Computed properties of MgPbSe2 (Pmn21)

MgPbSe2 was derived from MgCdSe2 (P21) by replacing Cd by Pb.

Method
Our DFT code relaxed the cell in HSE06, with our DFT code's soft PAW datasets, plane waves to 420 eV, Gaussian smearing of 0.02 eV, and energies, forces and stresses corrected to twice the k-points along each axis by r2SCAN's change. A copy was also relaxed with r2SCAN (our DFT code).

Computing times, on virtual CPUs of a shared AMD EPYC server
Method | k-points | One run
HSE06 (our DFT code) | 4×3×2 | 92 s on 1 CPU
r2SCAN (our DFT code) | 7×4×3 | 69 s on 1 CPU
LAK (VASP) | 7×4×3 | not given
SCAN+rVV10 (VASP) | 7×4×3 | not given
B3PW91 (VASP) | 4×3×2 | not given
One run is the wall time to compute the 8-atom cell from scratch, at fixed geometry with those k-points, plus any analysis of its bands, orbitals and charges, which differs between methods. Semilocal runs correct the energies, forces and stresses of HSE06 (our DFT code) and B3PW91 (VASP) for a coarse k-mesh, and a single run's time leaves them out.

The cell's proportions changed by 50% as it relaxed. A machine-learned potential finds that this structure, once disturbed, distorts and gains at least 32 meV per atom. Spin-orbit coupling is left out of the properties listed below, though the crystal holds Pb. The HSE06 k-mesh is coarse, which can put its gap about 0.05 eV off.

Structure
The crystal is orthorhombic (Pmn21). Its primitive cell in JSON:
{"lattice_angstrom": [[3.9755, 0.0, 0.059], [0.0, 5.3657, 0.0], [-0.1525, 0.0, 10.2685]], "species": ["Mg", "Mg", "Se", "Se", "Se", "Se", "Pb", "Pb"], "fractional": [[0.25, 0.049, 0.4152], [0.75, 0.549, 0.5848], [0.25, 0.5632, 0.8], [0.75, 0.0632, 0.2], [0.25, 0.5573, 0.4148], [0.75, 0.0573, 0.5852], [0.25, 0.4328, 0.1481], [0.75, 0.9328, 0.8519]]}

Properties
Band gap (eV): HSE06 gives 1.62, r2SCAN gives 1.27
Formation energy (eV/atom): HSE06 gives −0.883, r2SCAN gives −0.946
Volume per atom (Å³): HSE06 gives 27.39, r2SCAN gives 27.20
Harmonic-mean electron mass (m_e): r2SCAN gives 0.476

In HSE06 the gap is indirect. LDA in the program VASP disagrees on the band gap, giving 0.42 eV. Local-orbital PBEsol in the program SIESTA disagrees on the band gap, giving 0.52 eV.

Stability
At 0 K, HSE06 finds a vibration that is very soft or unstable.